Zr3AuC (Cmcm)

The starting structure is a calculated one from the Open Quantum Materials Database.

Method
r2SCAN: meta-GGA DFT (our DFT code), gave the structure
HSE06: hybrid DFT (our DFT code), at the r2SCAN geometry
PBEsol: plane-wave DFT (our DFT code), relaxed for itself
MACE-MPA-0: machine-learned potential, relaxed for itself

Computing times, on virtual CPUs of a shared AMD EPYC server
Method | k-points | One run
r2SCAN (our DFT code) | 10×10×4 | 85 s on 2 CPUs
r2SCAN (VASP) | 10×10×4 | not given
PBEsol (our DFT code) | 10×10×4 | 92 s on 1 CPU
r2SCAN+SOC (our DFT code) | 10×10×4 | 2.8 min on 4 CPUs
HSE06 (our DFT code) | 10×10×4 | 61 s on 12 CPUs
MACE-MPA-0 | n/a | under 1 s on 1 CPU
One run is the wall time to compute the 10-atom cell from scratch, at fixed geometry with those k-points, plus any analysis of its bands, orbitals and charges, which differs between methods.

The formation energy's elemental references include diamond-cubic C. HSE06 tends to make a metal's bands too wide and its moments too large, so a GGA is often nearer to measurement. The density of states is a broadened average over interpolated bands, and can be 20% or more from the value at the Fermi level itself.

Structure
The crystal is orthorhombic (Cmcm). Its primitive cell in POSCAR format:
Zr3AuC
1.0
1.6976 -5.8768 0
1.6976 5.8768 0
0 0 9.096
C Zr Au
2 6 2
Direct
0 0 0
0 0 0.5
0.949 0.051 0.25
0.051 0.949 0.75
0.6259 0.3741 0.0528
0.3741 0.6259 0.9472
0.3741 0.6259 0.5528
0.6259 0.3741 0.4472
0.251 0.749 0.25
0.749 0.251 0.75

Properties
Property | Method and value
Formation energy (eV/atom) | r2SCAN gives −0.787, PBEsol gives −0.724, MACE-MPA-0 gives −0.675
Volume per atom (Å³) | r2SCAN gives 18.15, PBEsol gives 17.62, MACE-MPA-0 gives 18.17
Bulk modulus (GPa) | PBEsol gives 154, MACE-MPA-0 gives 139
Density of states at E_F (states/eV per atom) | r2SCAN gives 0.54, HSE06 gives 0.43, PBEsol gives 0.60
Shear modulus (GPa) | PBEsol gives 72, MACE-MPA-0 gives 55
Debye temperature from elasticity (K) | PBEsol gives 360, MACE-MPA-0 gives 317
Highest phonon at Γ (cm⁻¹) | PBEsol gives 558, MACE-MPA-0 gives 410

It has no band gap in r2SCAN, and the states at the Fermi level are mainly Zr d. It has none in HSE06 either.

Stability
At 0 K, PBEsol finds no imaginary vibration at the zone centre.